Relaxed structures: K2Li2SeTe

In K2Li2SeTe, every K atom was replaced by Rb or Cs. Each began in the structure of K2Li2SeTe, and the atoms and the lattice relaxed within its symmetry.

K2Li2SeTe (P4mm), relaxed in MS-PBEl (VASP):
{"group": "P4mm", "cell": {"a": 4.711, "c": 7.632}, "sites": [["K", "1a", 0, 0, 0.997], ["K", "1b", 0.5, 0.5, 0.3218], ["Li", "2c", 0, 0.5, 0.6838], ["Se", "1b", 0.5, 0.5, 0.8608], ["Te", "1a", 0, 0, 0.4749]]}

Rb2Li2SeTe (P4mm), relaxed in MS-PBEl (VASP):
{"group": "P4mm", "cell": {"a": 4.826, "c": 7.939}, "sites": [["Li", "2c", 0, 0.5, 0.6803], ["Rb", "1a", 0, 0, 0.9982], ["Rb", "1b", 0.5, 0.5, 0.3258], ["Se", "1b", 0.5, 0.5, 0.8505], ["Te", "1a", 0, 0, 0.4869]]}

Cs2Li2SeTe (P4mm), relaxed in PBEsol (Quantum ESPRESSO):
{"group": "P4mm", "cell": {"a": 4.793, "c": 8.036}, "sites": [["Cs", "1a", 0, 0, 0.003], ["Cs", "1b", 0.5, 0.5, 0.3181], ["Li", "2c", 0, 0.5, 0.6813], ["Se", "1b", 0.5, 0.5, 0.8421], ["Te", "1a", 0, 0, 0.4962]]}

Cs2Li2SeTe (P4mm), relaxed in MS-PBEl (VASP):
{"group": "P4mm", "cell": {"a": 4.916, "c": 8.42}, "sites": [["Cs", "1a", 0, 0, 0.9956], ["Cs", "1b", 0.5, 0.5, 0.3253], ["Li", "2c", 0, 0.5, 0.6818], ["Se", "1b", 0.5, 0.5, 0.8362], ["Te", "1a", 0, 0, 0.5013]]}

Rb2Li2SeTe (P4mm), held on the lattice of K2Li2SeTe, relaxed in r2SCAN (VASP):
{"group": "P4mm", "cell": {"a": 4.659, "c": 7.509}, "sites": [["Li", "2c", 0, 0.5, 0.6829], ["Rb", "1a", 0, 0, 0.0037], ["Rb", "1b", 0.5, 0.5, 0.315], ["Se", "1b", 0.5, 0.5, 0.8545], ["Te", "1a", 0, 0, 0.4829]]}

Rb2Li2SeTe (P4mm), held on the lattice of K2Li2SeTe, relaxed in MS-PBEl (VASP):
{"group": "P4mm", "cell": {"a": 4.706, "c": 7.625}, "sites": [["Li", "2c", 0, 0.5, 0.6843], ["Rb", "1a", 0, 0, 0.0008], ["Rb", "1b", 0.5, 0.5, 0.3166], ["Se", "1b", 0.5, 0.5, 0.8521], ["Te", "1a", 0, 0, 0.4838]]}
